Relaxed structures: AuCu2Sn3

Films of AuCu2Sn3 with (110) faces were cut to different thicknesses. Each has the bulk's composition, and bare surfaces. Indices refer to the conventional cell of the ordered crystal (C2/m). On the hexagonal axes of the simpler crystal in which Cu and Au aren't told apart, (110) is of the type {21-30}. The in-plane lattice was held at the bulk's, and all atoms relaxed.

The (110) surface of AuCu2Sn3 (C2/m), 4.1 Å film, relaxed in PBEsol:
12
Lattice="5.1774 -0.0005 0 -0.0299 11.0822 0 0 0 16.6968" pbc="T T F"
Sn 4.055 1.429 6.975
Sn 1.898 5.995 7.041
Cu 2.652 3.536 7.198
Au 0.082 3.86 7.781
Sn 3.694 8.501 7.786
Cu 2.559 10.685 8.348
Cu 5.148 10.685 8.348
Sn 1.453 1.788 8.911
Au 5.066 6.429 8.916
Cu 2.496 6.753 9.499
Sn 3.249 4.293 9.655
Sn 1.092 8.859 9.722

The (110) surface of AuCu2Sn3 (C2/m), 8.2 Å film, relaxed in PBEsol:
24
Lattice="5.1774 -0.0005 0 -0.0299 11.0822 0 0 0 20.8135" pbc="T T F"
Sn 3.881 1.473 6.735
Au 0.032 3.9 7.138
Cu 2.585 3.828 7.15
Sn 1.35 6.333 7.489
Sn 3.869 8.348 7.871
Cu 2.636 10.686 8.311
Cu 5.115 10.734 8.319
Sn 1.367 1.863 8.536
Sn 3.732 4.525 9.367
Au 5.148 6.849 9.936
Cu 2.577 6.932 9.894
Sn 1.289 9.32 10.093
Sn 3.858 0.176 10.721
Au -0.001 2.647 10.878
Cu 2.57 2.563 10.919
Sn 1.416 4.971 11.446
Sn 3.78 7.633 12.277
Cu 0.003 9.844 12.495
Cu 2.482 9.892 12.502
Sn 1.279 1.148 12.943
Sn 3.798 3.163 13.324
Au 5.116 5.596 13.675
Cu 2.563 5.668 13.663
Sn 1.267 8.023 14.078

The (110) surface of AuCu2Sn3 (C2/m), 12.4 Å film, relaxed in PBEsol:
36
Lattice="5.1774 -0.0005 0 -0.0299 11.0822 0 0 0 24.9302" pbc="T T F"
Sn 3.86 1.39 6.761
Cu 2.581 3.701 7.109
Au 0 3.827 7.126
Sn 1.491 6.146 7.452
Sn 3.741 8.381 7.911
Cu 2.585 10.714 8.377
Cu 5.103 10.736 8.37
Sn 1.335 1.9 8.657
Sn 3.677 4.513 9.344
Au 5.153 6.807 9.748
Cu 2.547 6.89 9.883
Sn 1.278 9.275 10.131
Sn 3.855 0.31 10.657
Cu 2.559 2.727 11.03
Au -0.008 2.791 11.004
Sn 1.375 5.173 11.594
Sn 3.82 7.602 12.103
Cu 2.559 9.893 12.465
Cu 5.148 9.892 12.465
Sn 1.328 1.101 12.827
Sn 3.773 3.53 13.336
Au 5.156 5.912 13.926
Cu 2.588 5.976 13.9
Sn 1.293 8.393 14.273
Sn 3.84 10.511 14.799
Cu 2.6 1.813 15.047
Au -0.005 1.896 15.183
Sn 1.471 4.19 15.586
Sn 3.813 6.803 16.274
Cu 0.015 9.049 16.56
Cu 2.533 9.071 16.553
Sn 1.407 0.322 17.019
Sn 3.657 2.557 17.478
Au 5.147 4.876 17.804
Cu 2.567 5.002 17.821
Sn 1.287 7.314 18.169
